Relaxed structures: WOBr4

Biaxial strain was applied to WOBr4 in the (001) plane. Positive strain is tensile. The atoms and the rest of the lattice relaxed, so that the only stress is the imposed one.

WOBr4 (I4), relaxed in r2SCAN+rVV10 (VASP):
{"group": "I4", "cell": {"a": 9.048, "c": 3.839}, "sites": [["Br", "8c", 0.0715, 0.7388, 0.963], ["O", "2a", 0, 0, 0.4455], ["W", "2a", 0, 0, 0.9082]]}

WOBr4 (I4), relaxed in rev-vdW-DF2 (VASP):
{"group": "I4", "cell": {"a": 9.065, "c": 3.821}, "sites": [["Br", "8c", 0.0731, 0.7375, 0.9598], ["O", "2a", 0, 0, 0.4456], ["W", "2a", 0, 0, 0.9206]]}

WOBr4 (I4), -0.75% biaxial strain in the (001) plane, relaxed in r2SCAN+rVV10 (VASP):
{"group": "I4", "cell": {"a": 8.981, "c": 3.847}, "sites": [["Br", "8c", 0.0724, 0.7371, 0.9635], ["O", "2a", 0, 0, 0.4453], ["W", "2a", 0, 0, 0.9062]]}

WOBr4 (I4), -0.75% biaxial strain in the (001) plane, relaxed in rev-vdW-DF2 (VASP):
{"group": "I4", "cell": {"a": 8.997, "c": 3.828}, "sites": [["Br", "8c", 0.0739, 0.7358, 0.9605], ["O", "2a", 0, 0, 0.4453], ["W", "2a", 0, 0, 0.9183]]}

WOBr4 (I4), -1.5% biaxial strain in the (001) plane, relaxed in r2SCAN+rVV10 (VASP):
{"group": "I4", "cell": {"a": 8.913, "c": 3.854}, "sites": [["Br", "8c", 0.0731, 0.7354, 0.9639], ["O", "2a", 0, 0, 0.4452], ["W", "2a", 0, 0, 0.9046]]}

WOBr4 (I4), -1.5% biaxial strain in the (001) plane, relaxed in rev-vdW-DF2 (VASP):
{"group": "I4", "cell": {"a": 8.929, "c": 3.834}, "sites": [["Br", "8c", 0.0747, 0.734, 0.9611], ["O", "2a", 0, 0, 0.4449], ["W", "2a", 0, 0, 0.9163]]}

WOBr4 (I4), -2.25% biaxial strain in the (001) plane, relaxed in r2SCAN+rVV10 (VASP):
{"group": "I4", "cell": {"a": 8.845, "c": 3.865}, "sites": [["Br", "8c", 0.0739, 0.7338, 0.9645], ["O", "2a", 0, 0, 0.4451], ["W", "2a", 0, 0, 0.9026]]}

WOBr4 (I4), -2.25% biaxial strain in the (001) plane, relaxed in rev-vdW-DF2 (VASP):
{"group": "I4", "cell": {"a": 8.861, "c": 3.844}, "sites": [["Br", "8c", 0.0755, 0.7325, 0.9619], ["O", "2a", 0, 0, 0.4446], ["W", "2a", 0, 0, 0.9135]]}

WOBr4 (I4), -2.25% biaxial strain in the (001) plane, relaxed in LDA (SIESTA) (doubtful):
{"group": "I4", "cell": {"a": 8.499, "c": 3.762}, "sites": [["Br", "8c", 0.0812, 0.725, 0.9573], ["O", "2a", 0, 0, 0.4455], ["W", "2a", 0, 0, 0.9307]]}

WOBr4 (I4), -2.25% biaxial strain in the (001) plane, other dimensions held, relaxed in r2SCAN+rVV10 (VASP):
{"group": "I4", "cell": {"a": 8.845, "c": 3.84}, "sites": [["Br", "8c", 0.0741, 0.7336, 0.9634], ["O", "2a", 0, 0, 0.4449], ["W", "2a", 0, 0, 0.907]]}

WOBr4 (I4), -2.25% biaxial strain in the (001) plane, other dimensions held, relaxed in rev-vdW-DF2 (VASP):
{"group": "I4", "cell": {"a": 8.861, "c": 3.822}, "sites": [["Br", "8c", 0.0759, 0.7323, 0.9604], ["O", "2a", 0, 0, 0.445], ["W", "2a", 0, 0, 0.919]]}
